Relaxed structures: Ti6Ru7Al16

One point defect at a time was put into Ti6Ru7Al16: Al vacancy (13-fold site); Ru vacancy (site 2 of 2). The perfect cell has 29 atoms. Its lattice was held, and the atoms relaxed.

Ti6Ru7Al16 (Fm-3m), relaxed in r2SCAN:
{"group": "Fm-3m", "cell": {"a": 12.072}, "sites": [["Al", "32f", 0.1203, 0.1203, 0.1203], ["Al", "32f", 0.1578, 0.1578, 0.3422], ["Ru", "4a", 0, 0, 0], ["Ru", "24d", 0, 0.25, 0.25], ["Ti", "24e", 0, 0, 0.2863]]}

Ti6Ru7Al16 (Fm-3m), relaxed in PBEsol:
{"group": "Fm-3m", "cell": {"a": 12.04}, "sites": [["Al", "32f", 0.1204, 0.1204, 0.1204], ["Al", "32f", 0.1564, 0.1564, 0.3436], ["Ru", "4a", 0, 0, 0], ["Ru", "24d", 0, 0.25, 0.25], ["Ti", "24e", 0, 0, 0.2863]]}

A neutral Al vacancy (13-fold site) in Ti6Ru7Al16 (Fm-3m), 29-atom cell, relaxed in r2SCAN:
{"group": "R3m", "cell": {"a": 8.536, "c": 20.909}, "sites": [["Al", "3a", 0, 0, 0.1209], ["Al", "3a", 0, 0, 0.3543], ["Al", "3a", 0, 0, 0.6336], ["Al", "9b", 0.0505, 0.5252, 0.8871], ["Al", "9b", 0.1709, 0.3418, 0.7055], ["Al", "9b", 0.1743, 0.3485, 0.9641], ["Al", "9b", 0.2185, 0.4369, 0.4463], ["Ru", "3a", 0, 0, 0.9921], ["Ru", "9b", 0.168, 0.336, 0.335], ["Ru", "9b", 0.1694, 0.3388, 0.8345], ["Ti", "9b", 0.1858, 0.3717, 0.0951], ["Ti", "9b", 0.1961, 0.3921, 0.5722]]}

A neutral Al vacancy (13-fold site) in Ti6Ru7Al16 (Fm-3m), 29-atom cell, relaxed in PBEsol:
{"group": "R3m", "cell": {"a": 8.514, "c": 20.854}, "sites": [["Al", "3a", 0, 0, 0.1215], ["Al", "3a", 0, 0, 0.3548], ["Al", "3a", 0, 0, 0.6301], ["Al", "9b", 0.044, 0.522, 0.8867], ["Al", "9b", 0.171, 0.342, 0.7058], ["Al", "9b", 0.1753, 0.3506, 0.9638], ["Al", "9b", 0.2171, 0.4342, 0.447], ["Ru", "3a", 0, 0, 0.9912], ["Ru", "9b", 0.1685, 0.3369, 0.3353], ["Ru", "9b", 0.1694, 0.3389, 0.8348], ["Ti", "9b", 0.1862, 0.3724, 0.095], ["Ti", "9b", 0.198, 0.3961, 0.5725]]}

A neutral Ru vacancy (site 2 of 2) in Ti6Ru7Al16 (Fm-3m), 29-atom cell, relaxed in r2SCAN:
{"group": "Immm", "cell": {"a": 8.536, "b": 8.536, "c": 12.072}, "sites": [["Al", "8l", 0, 0.2364, 0.1287], ["Al", "8l", 0, 0.3255, 0.3542], ["Al", "8m", 0.1782, 0.5, 0.1629], ["Al", "8m", 0.2272, 0, 0.1269], ["Ru", "2a", 0, 0, 0], ["Ru", "2d", 0, 0.5, 0], ["Ru", "8k", 0.25, 0.25, 0.25], ["Ti", "4i", 0, 0, 0.3341], ["Ti", "8n", 0.2248, 0.1919, 0.5]]}

A neutral Ru vacancy (site 2 of 2) in Ti6Ru7Al16 (Fm-3m), 29-atom cell, relaxed in PBEsol:
{"group": "Immm", "cell": {"a": 8.514, "b": 8.514, "c": 12.04}, "sites": [["Al", "8l", 0, 0.2362, 0.1287], ["Al", "8l", 0, 0.3228, 0.3566], ["Al", "8m", 0.1798, 0.5, 0.162], ["Al", "8m", 0.2284, 0, 0.1261], ["Ru", "2a", 0, 0, 0], ["Ru", "2d", 0, 0.5, 0], ["Ru", "8k", 0.25, 0.25, 0.25], ["Ti", "4i", 0, 0, 0.3355], ["Ti", "8n", 0.2244, 0.193, 0.5]]}
